Relaxed structures: Y2O3

In Y2O3, every Y atom was replaced by P, As or Sb. Each began in the structure of Y2O3, and the atoms and the lattice relaxed within its symmetry.

Y2O3 (P42/mcm), unstable to distortion according to a learned potential, relaxed in PBE (SIESTA):
{"group": "P4_2/mcm", "cell": {"a": 5.382, "c": 5.618}, "sites": [["O", "2d", 0.5, 0.5, 0.25], ["O", "4e", 0, 0.5, 0.25], ["Y", "4i", 0.2823, 0.2823, 0]]}

P2O3 (P42/mcm), unstable to distortion according to a learned potential, relaxed in r2SCAN (VASP):
{"group": "P4_2/mcm", "cell": {"a": 4.712, "c": 4.883}, "sites": [["O", "2d", 0.5, 0.5, 0.25], ["O", "4e", 0, 0.5, 0.25], ["P", "4i", 0.2606, 0.2606, 0]]}

P2O3 (P42/mcm), unstable to distortion according to a learned potential, relaxed in PBEsol (VASP):
{"group": "P4_2/mcm", "cell": {"a": 4.693, "c": 4.876}, "sites": [["O", "2d", 0.5, 0.5, 0.25], ["O", "4e", 0, 0.5, 0.25], ["P", "4i", 0.2614, 0.2614, 0]]}

As2O3 (P42/mcm), unstable to distortion according to a learned potential, relaxed in r2SCAN (VASP):
{"group": "P4_2/mcm", "cell": {"a": 4.943, "c": 5.117}, "sites": [["As", "4i", 0.2621, 0.2621, 0], ["O", "2d", 0.5, 0.5, 0.25], ["O", "4e", 0, 0.5, 0.25]]}

As2O3 (P42/mcm), unstable to distortion according to a learned potential, relaxed in PBEsol (VASP):
{"group": "P4_2/mcm", "cell": {"a": 4.937, "c": 5.128}, "sites": [["As", "4i", 0.2624, 0.2624, 0], ["O", "2d", 0.5, 0.5, 0.25], ["O", "4e", 0, 0.5, 0.25]]}

Sb2O3 (P42/mcm), unstable to distortion according to a learned potential, relaxed in PBE (SIESTA):
{"group": "P4_2/mcm", "cell": {"a": 5.345, "c": 5.528}, "sites": [["O", "2d", 0.5, 0.5, 0.25], ["O", "4e", 0, 0.5, 0.25], ["Sb", "4i", 0.2549, 0.2549, 0]]}

Sb2O3 (P42/mcm), held on the lattice of Y2O3, relaxed in r2SCAN (VASP):
{"group": "P4_2/mcm", "cell": {"a": 5.346, "c": 5.583}, "sites": [["O", "2d", 0.5, 0.5, 0.25], ["O", "4e", 0, 0.5, 0.25], ["Sb", "4i", 0.2616, 0.2616, 0]]}

Sb2O3 (P42/mcm), held on the lattice of Y2O3, relaxed in PBEsol (VASP):
{"group": "P4_2/mcm", "cell": {"a": 5.306, "c": 5.54}, "sites": [["O", "2d", 0.5, 0.5, 0.25], ["O", "4e", 0, 0.5, 0.25], ["Sb", "4i", 0.2595, 0.2595, 0]]}
